Relaxed structures: WO3

In WO3, a fraction x of the W atoms was replaced by Mo. Every composition used one cell of 8 atoms with 2 of these sites, and the atoms and the lattice relaxed.

WO3 (P4/nmm), relaxed in WC (Quantum ESPRESSO):
{"group": "P4/nmm", "origin": 2, "cell": {"a": 5.326, "c": 3.926}, "sites": [["O", "2c", 0.25, 0.25, 0.5105], ["O", "4d", 0, 0, 0], ["W", "2c", 0.25, 0.25, 0.062]]}

MoWO6 (P4mm), relaxed in WC (Quantum ESPRESSO):
{"group": "P4mm", "cell": {"a": 5.3, "c": 3.974}, "sites": [["Mo", "1b", 0.5, 0.5, 0.9264], ["O", "1a", 0, 0, 0.5103], ["O", "1b", 0.5, 0.5, 0.4941], ["O", "4d", 0.2506, 0.2506, 0.0002], ["W", "1a", 0, 0, 0.0685]]}

MoO3 (P4/nmm), unstable to distortion according to a learned potential, relaxed in r2SCAN (VASP):
{"group": "P4/nmm", "origin": 2, "cell": {"a": 5.261, "c": 4.099}, "sites": [["Mo", "2c", 0.25, 0.25, 0.0844], ["O", "2c", 0.25, 0.25, 0.5001], ["O", "4d", 0, 0, 0]]}

MoO3 (P4/nmm), unstable to distortion according to a learned potential, relaxed in WC (Quantum ESPRESSO):
{"group": "P4/nmm", "origin": 2, "cell": {"a": 5.27, "c": 4.044}, "sites": [["Mo", "2c", 0.25, 0.25, 0.0803], ["O", "2c", 0.25, 0.25, 0.5042], ["O", "4d", 0, 0, 0]]}
